SrCaZn2Cl8 (I-4)

SrCaZn2Cl8 was built from SrZnCl4 (I41/a) by replacing 50% of the Sr by Ca in an ordered pattern.

Structure relaxed by HSE06 in a DFT program. Relaxed separately: r2SCAN, the machine-learned potential PET-MAD-S 1.6 and r2SCAN+D3(BJ)-ATM.

Computing times, on virtual CPUs of a shared Intel Xeon server
Method | k-points | One run
HSE06 | 5×5×5 | 3.1 min on 6 CPUs
r2SCAN | 5×5×5 | 3.1 min on 1 CPU
r2SCAN+D3(BJ)-ATM | 5×5×5 | 85 s on 1 CPU
DSH | 3×3×3 | 1.7 min on 2 CPUs
PET-MAD-S 1.6 | n/a | under 1 s on 1 CPU
One run is the wall time to compute the 12-atom cell from scratch, at fixed geometry with those k-points, plus any analysis of its bands, orbitals and charges, which differs between methods. One run of DSH leaves out the run for its permittivity.

Band gap (eV): HSE06 gives 5.85, r2SCAN gives 5.14, r2SCAN+D3(BJ)-ATM gives 5.20
Formation energy (eV/atom): HSE06 gives −1.948, r2SCAN gives −2.083, PET-MAD-S 1.6 gives −2.098, r2SCAN+D3(BJ)-ATM gives −2.138
Volume per atom (Å³): HSE06 gives 24.83, r2SCAN gives 24.39, PET-MAD-S 1.6 gives 24.35, r2SCAN+D3(BJ)-ATM gives 24.03
Bulk modulus (GPa): PET-MAD-S 1.6 gives 40
Harmonic-mean electron mass (m_e): r2SCAN gives 0.430, r2SCAN+D3(BJ)-ATM gives 0.434
Harmonic-mean hole mass (m_e): r2SCAN+D3(BJ)-ATM gives 1.63
Shear modulus (GPa): PET-MAD-S 1.6 gives 16
Debye temperature from elasticity (K): PET-MAD-S 1.6 gives 261

In HSE06 the gap is direct. The hybrid DSH in a DFT program disagrees on the band gap, giving 7.63 eV.

At 0 K, HSE06 finds no imaginary vibration at the zone centre.

Tetragonal, I-4 (No. 82), with a = 6.457 Å, c = 14.296 Å
Cl 8g (0.262, 0.156, 0.4169), 8g (0.165, 0.235, 0.1723)
Zn 2c (0, 1/2, 1/4), 2b (0, 0, 1/2)
Ca 2d (1/2, 0, 1/4)
Sr 2a (0, 0, 0)

Sr has 8 Cl at 2.95 to 3.08 Å; Ca has 8 Cl at 2.86 to 3.01 Å; Zn has 4 Cl at 2.30 Å.